Monoclinic Sc6Se3TeO2 from first principles

Sc6Se3TeO2 was derived from Sc2SeS (R-3m) by replacing S by Te, then replacing 66.7% of the Te by O in an ordered pattern.

Method
r2SCAN: meta-GGA DFT (our DFT code), gave the structure
PBEsol: plane-wave DFT (our DFT code), relaxed for itself
SevenNet-l3i5: machine-learned potential, relaxed for itself

Computing times, on virtual CPUs of a shared AMD EPYC server
Method | k-points | One run
r2SCAN (our DFT code) | 5×5×5 | 95 s on 1 CPU
PBEsol (our DFT code) | 5×5×5 | 57 s on 1 CPU
r2SCAN+D3(BJ) (our DFT code) | 5×5×5 | 98 s on 2 CPUs
TM (VASP) | 5×5×5 | not given
SevenNet-l3i5 | n/a | under 1 s on 1 CPU
One run is the wall time to compute the 12-atom cell from scratch, at fixed geometry with those k-points, plus any analysis of its bands, orbitals and charges, which differs between methods.

The density of states is a broadened average over interpolated bands, and can be 20% or more from the value at the Fermi level itself.

Properties
Property | Method and value
Formation energy (eV/atom) | r2SCAN gives −1.904, PBEsol gives −1.807, SevenNet-l3i5 gives −1.833
Volume per atom (Å³) | r2SCAN gives 18.05, PBEsol gives 17.41, SevenNet-l3i5 gives 17.99
Bulk modulus (GPa) | PBEsol gives 98, SevenNet-l3i5 gives 105
Density of states within 0.4 eV of E_F (states/eV per atom) | r2SCAN gives 0.54, PBEsol gives 0.54
Shear modulus (GPa) | PBEsol gives 51, SevenNet-l3i5 gives 48
Debye temperature from elasticity (K) | PBEsol gives 397, SevenNet-l3i5 gives 389

It has no band gap in r2SCAN, and the states at the Fermi level are mainly Sc d.

Stability
At 0 K, r2SCAN finds no imaginary vibration at the zone centre. Its r2SCAN energy of mixing from Sc2SeTe and Sc2SeO in the R-3m structure is +176 meV/atom.

Structure
Monoclinic, C2/m (No. 12), with a = 6.401 Å, b = 11.057 Å, c = 6.490 Å, β = 109.4°
O 4h (0, 0.1668, 1/2)
Te 2d (0, 1/2, 1/2)
Sc 8j (0.241, 0.1904, 0.293), 4i (0.188, 0, 0.703)
Se 4g (0, 0.3427, 0), 2a (0, 0, 0)